Crystal record: Pb8SnSiGe2 (I4/mmm)

Pb8SnSiGe2 was modelled from Cd4SiGe (P4/mmm; itself made from Mg4SiGe by substitution) by replacing 50% of the Si by Sn in an ordered pattern, then replacing Cd by Pb.

How was it computed?
The geometry is from LDA (420 eV cutoff) under symmetry constraints. Values from the machine-learned potential PET-OMat-S and r2SCAN follow a separate relaxation.

Computing times, on virtual CPUs of a shared Intel Xeon (Granite Rapids) server
Method | k-points | One run
LDA | 5×5×5 | 96 s on 1 CPU
r2SCAN | 5×5×5 | 57 s on 1 CPU
PET-OMat-S | n/a | under 1 s on 1 CPU
One run is the wall time to compute the 12-atom cell from scratch, at fixed geometry with those k-points, plus any analysis of its bands, orbitals and charges, which differs between methods.

The density of states is a broadened average over interpolated bands, and can be 20% or more from the value at the Fermi level itself. LDA: This metal's shear constants change too much with the k-mesh or smearing to give.

Where are the atoms?
data_Pb8SnSiGe2
_symmetry_space_group_name_H-M 'I4/mmm'
_symmetry_Int_Tables_number 139
_cell_length_a 7.164
_cell_length_b 7.164
_cell_length_c 13.746
_cell_angle_alpha 90
_cell_angle_beta 90
_cell_angle_gamma 90
loop_
_atom_site_label
_atom_site_fract_x
_atom_site_fract_y
_atom_site_fract_z
Sn1 0 0 0.5
Si1 0 0 0
Ge1 0 0.5 0.25
Pb1 0.2409 0.2409 0.126

What does the calculation predict?
Property | LDA | PET-OMat-S | r2SCAN
Formation energy (eV/atom) | 0.177 | 0.165 | 0.195
Volume per atom (Å³) | 29.40 | 32.87 | 31.31
Bulk modulus (GPa) | 49 | 39 | n/a
Density of states within 0.4 eV of E_F (states/eV per atom) | 0.41 | n/a | 0.39
Highest phonon at Γ (cm⁻¹) | 175 | 129 | n/a

It has no band gap in LDA.

What is known of its stability?
At 0 K, LDA finds no imaginary vibration at the zone centre. In LDA it is unstable against its elements.